Relaxed structures: Sc3Te2Se2

Films of Sc3Te2Se2 were cut with (001) or (110) faces. Each has the bulk's composition, and bare surfaces. Indices refer to the conventional cell of the ordered crystal (C2/m). The in-plane lattice was held at the bulk's, and all atoms relaxed.

The (001) surface of Sc3Te2Se2 (C2/m), 13.6 Å film, relaxed in r2SCAN:
14
Lattice="6.829 -0.0028 0 -1.1278 3.762 0 0 0 25.029" pbc="T T F"
Te 3.452 3.085 6.389
Sc 2.428 0.728 7.597
Se 0.135 2.091 8.246
Sc 4.674 3.451 8.99
Se 3.574 1.072 9.924
Sc 1.329 2.448 10.762
Te 0.057 0.017 11.646
Te 2.492 2.797 13.382
Sc 1.22 0.366 14.267
Se 5.803 1.74 15.105
Sc 3.576 3.122 16.039
Se 2.414 0.724 16.783
Sc 0.12 2.086 17.432
Te 4.798 3.488 18.64

The (001) surface of Sc3Te2Se2 (C2/m), 13.6 Å film, relaxed in PBEsol:
14
Lattice="6.7207 -0.0005 0 -1.1087 3.6982 0 0 0 25.029" pbc="T T F"
Te 3.429 3.043 6.474
Sc 2.4 0.72 7.695
Se 0.12 2.051 8.284
Sc 4.602 3.395 9.061
Se 3.527 1.057 10.016
Sc 1.284 2.4 10.78
Te 0.013 0.004 11.693
Te 2.497 2.764 13.335
Sc 1.225 0.367 14.249
Se 5.703 1.71 15.013
Sc 3.519 3.07 15.968
Se 2.389 0.716 16.745
Sc 0.109 2.048 17.334
Te 4.693 3.422 18.555

The (110) surface of Sc3Te2Se2 (C2/m), 11.1 Å film, relaxed in r2SCAN:
21
Lattice="7.0206 0.0061 0 -1.0211 6.7522 0 0 0 23.1548" pbc="T T F"
Se 6.329 0.968 6.466
Te 3.739 3.918 6.871
Sc 1.354 2.358 7.267
Sc 5.843 5.655 7.984
Te 2.523 0.11 8.328
Sc 4.888 1.887 8.576
Se 0.025 3.465 9.231
Se 4.93 6.631 10.213
Sc 1.202 1.387 10.694
Te 3.603 2.995 10.985
Sc 5.998 4.48 11.577
Te 1.372 5.958 12.17
Sc 4.793 0.814 12.46
Se 0.045 2.322 12.941
Se 4.95 5.488 13.924
Sc 1.108 0.314 14.579
Te 3.472 2.091 14.827
Sc 6.152 3.304 15.171
Sc 3.621 6.595 15.888
Te 1.236 5.035 16.284
Se 6.688 1.239 16.688

The (110) surface of Sc3Te2Se2 (C2/m), 11.1 Å film, relaxed in PBEsol:
21
Lattice="6.8923 0.0009 0 -1.0073 6.6448 0 0 0 23.1548" pbc="T T F"
Se 6.181 0.949 6.521
Te 3.661 3.877 6.948
Sc 1.336 2.288 7.327
Sc 5.749 5.566 8.04
Te 2.516 0.054 8.372
Sc 4.805 1.867 8.65
Se 0.06 3.421 9.277
Se 4.79 6.504 10.236
Sc 1.173 1.325 10.697
Te 3.493 2.984 11.008
Sc 5.885 4.403 11.577
Te 1.384 5.822 12.146
Sc 4.712 0.836 12.458
Se 0.087 2.302 12.919
Se 4.818 5.386 13.878
Sc 1.08 0.294 14.505
Te 3.369 2.108 14.782
Sc 6.021 3.241 15.115
Sc 3.541 6.518 15.828
Te 1.216 4.929 16.206
Se 6.595 1.213 16.634
